Relaxed structures: Sc3NiZn2

Films of Sc3NiZn2 with (010) faces were cut to different thicknesses. Each has the bulk's composition, and bare surfaces. Indices refer to the conventional cell of the ordered crystal (Cmmm). The in-plane lattice was held at the bulk's, and all atoms relaxed.

Sc3NiZn2 (Cmmm), relaxed in optB88-vdW (SIESTA):
{"group": "Cmmm", "cell": {"a": 4.627, "b": 13.767, "c": 3.247}, "sites": [["Ni", "2c", 0, 0.5, 0.5], ["Sc", "2a", 0, 0, 0], ["Sc", "4i", 0, 0.3454, 0], ["Zn", "4j", 0, 0.1762, 0.5]]}

The (010) surface of Sc3NiZn2 (Cmmm), 6.9 Å film, relaxed in r2SCAN (our DFT code):
6
Lattice="4.6519 0.0002 0 -0.0001 3.2638 0 0 0 17.7941" pbc="T T F"
Zn 2.326 1.632 6.617
Sc 0 0 6.745
Sc 2.326 0 8.897
Ni 0 1.632 8.897
Sc 0 0 11.049
Zn 2.326 1.632 11.177

The (010) surface of Sc3NiZn2 (Cmmm), 6.9 Å film, relaxed in PBEsol (our DFT code):
6
Lattice="4.6085 0.0002 0 -0.0001 3.2334 0 0 0 17.7941" pbc="T T F"
Zn 2.304 1.617 6.636
Sc 0 0 6.761
Sc 2.304 0 8.897
Ni 0 1.617 8.897
Sc 0 0 11.033
Zn 2.304 1.617 11.159

The (010) surface of Sc3NiZn2 (Cmmm), 6.9 Å film, relaxed in optB88-vdW (SIESTA):
6
Lattice="4.6269 0.0002 0 -0.0001 3.2497 0 0 0 17.7941" pbc="T T F"
Zn 2.313 1.625 6.584
Sc 0 0 6.768
Sc 2.313 0 8.897
Ni 0 1.625 8.897
Sc 0 0 11.027
Zn 2.313 1.625 11.21

The (010) surface of Sc3NiZn2 (Cmmm), 13.7 Å film, relaxed in optB88-vdW (SIESTA):
12
Lattice="4.6269 0.0002 0 -0.0001 3.2497 0 0 0 24.6464" pbc="T T F"
Zn 2.313 1.625 6.579
Sc 0 0 6.651
Ni 0 1.625 8.659
Sc 2.313 0 8.897
Sc 0 0 10.951
Zn 2.313 1.625 11.412
Zn 0 1.625 13.234
Sc 2.313 0 13.696
Sc 0 0 15.749
Ni 2.313 1.625 15.987
Sc 2.313 0 17.996
Zn 0 1.625 18.068

The (010) surface of Sc3NiZn2 (Cmmm), 20.6 Å film, relaxed in r2SCAN (our DFT code):
18
Lattice="4.6519 0.0002 0 -0.0001 3.2638 0 0 0 31.4988" pbc="T T F"
Sc 0 0 6.628
Zn 2.326 1.632 6.604
Ni 0 1.632 8.646
Sc 2.326 0 8.868
Sc 0 0 10.956
Zn 2.326 1.632 11.302
Zn 0 1.632 13.298
Sc 2.326 0 13.608
Sc 0 0 15.749
Ni 2.326 1.632 15.749
Sc 2.326 0 17.891
Zn 0 1.632 18.201
Zn 2.326 1.632 20.196
Sc 0 0 20.542
Sc 2.326 0 22.631
Ni 0 1.632 22.853
Sc 0 0 24.871
Zn 2.326 1.632 24.895

The (010) surface of Sc3NiZn2 (Cmmm), 20.6 Å film, relaxed in PBEsol (our DFT code):
18
Lattice="4.6085 0.0002 0 -0.0001 3.2334 0 0 0 31.4988" pbc="T T F"
Sc 0 0 6.7
Zn 2.304 1.617 6.665
Ni 0 1.617 8.709
Sc 2.304 0 8.921
Sc 0 0 10.987
Zn 2.304 1.617 11.344
Zn 0 1.617 13.306
Sc 2.304 0 13.629
Sc 0 0 15.749
Ni 2.304 1.617 15.749
Sc 2.304 0 17.87
Zn 0 1.617 18.192
Zn 2.304 1.617 20.154
Sc 0 0 20.511
Sc 2.304 0 22.578
Ni 0 1.617 22.79
Sc 0 0 24.798
Zn 2.304 1.617 24.834

The (010) surface of Sc3NiZn2 (Cmmm), 20.6 Å film, relaxed in optB88-vdW (SIESTA):
18
Lattice="4.6269 0.0002 0 -0.0001 3.2497 0 0 0 31.4988" pbc="T T F"
Zn 2.313 1.625 6.564
Sc 0 0 6.668
Ni 0 1.625 8.703
Sc 2.313 0 8.883
Sc 0 0 10.958
Zn 2.313 1.625 11.334
Zn 0 1.625 13.284
Sc 2.313 0 13.624
Sc 0 0 15.749
Ni 2.313 1.625 15.749
Sc 2.313 0 17.875
Zn 0 1.625 18.215
Zn 2.313 1.625 20.165
Sc 0 0 20.541
Sc 2.313 0 22.615
Ni 0 1.625 22.796
Sc 0 0 24.831
Zn 2.313 1.625 24.935
